Ni4CuSn2Sb (I4/mmm)

This crystal was built from Au4InSn2Sb (I4/mmm) by replacing Au by Ag, then replacing Ag by Ni, then replacing In by Cu.

Method
Our DFT code relaxed the cell in r2SCAN, with our DFT code's soft PAW datasets, plane waves to 500 eV, Gaussian smearing of 0.1 eV. A copy was also relaxed with the hybrid HSE06 (our DFT code), PBEsol (our DFT code) and the machine-learned potential PET-OMat-S.

Computing times, on virtual CPUs of a shared AMD EPYC server
Method | k-points | One run
r2SCAN (our DFT code) | 10×10×10 | 1.9 min on 1 CPU
r2SCAN (VASP) | 10×10×10 | not given
PBEsol (our DFT code) | 10×10×10 | 78 s on 1 CPU
r2SCAN+rVV10 (our DFT code) | 10×10×10 | 76 s on 1 CPU
HSE06 (our DFT code) | 8×8×8 | 48 s on 12 CPUs
HISS (our DFT code) | 8×8×8 | 44 s on 12 CPUs
PET-OMat-S | n/a | 2.7 s on 1 CPU
One run is the wall time to compute the 8-atom cell from scratch, at fixed geometry with those k-points, plus any analysis of its bands, orbitals and charges, which differs between methods.

A machine-learned potential finds that this structure, once disturbed, distorts and gains at least 252 meV per atom. The properties listed below are for a state with no moment on Ni. HSE06 tends to make a metal's bands too wide and its moments too large, so a GGA is often nearer to measurement. The density of states is a broadened average over interpolated bands, and can be 20% or more from the value at the Fermi level itself. A review of the runs doubts the density of states from HSE06 (our DFT code) and HISS (our DFT code), as the k-mesh, or the interpolation on it, may be too coarse.

Structure
data_Ni4CuSn2Sb
_symmetry_space_group_name_H-M 'I4/mmm'
_symmetry_Int_Tables_number 139
_cell_length_a 5.063
_cell_length_b 5.063
_cell_length_c 10.266
_cell_angle_alpha 90
_cell_angle_beta 90
_cell_angle_gamma 90
loop_
_atom_site_label
_atom_site_fract_x
_atom_site_fract_y
_atom_site_fract_z
Cu1 0 0 0
Sn1 0 0.5 0.25
Sb1 0 0 0.5
Ni1 0 0.5 0
Ni2 0 0 0.2372

Properties
Property | Method and value
Formation energy (eV/atom) | r2SCAN gives 0.282, HSE06 gives 0.165, PBEsol gives 0.208, PET-OMat-S gives 0.197
Volume per atom (Å³) | r2SCAN gives 16.45, HSE06 gives 16.39, PBEsol gives 16.12, PET-OMat-S gives 16.84
Density of states at E_F (states/eV per atom) | r2SCAN gives 0.61, HSE06 gives 0.40, PBEsol gives 0.64
Highest phonon at Γ (cm⁻¹) | PBEsol gives 240, PET-OMat-S gives 227

It has no band gap in r2SCAN. It has none in HSE06 or HISS either.

Stability
At 0 K, PBEsol finds it unstable, with imaginary vibration at the zone centre (down to 108i cm⁻¹). In r2SCAN it is unstable against its elements.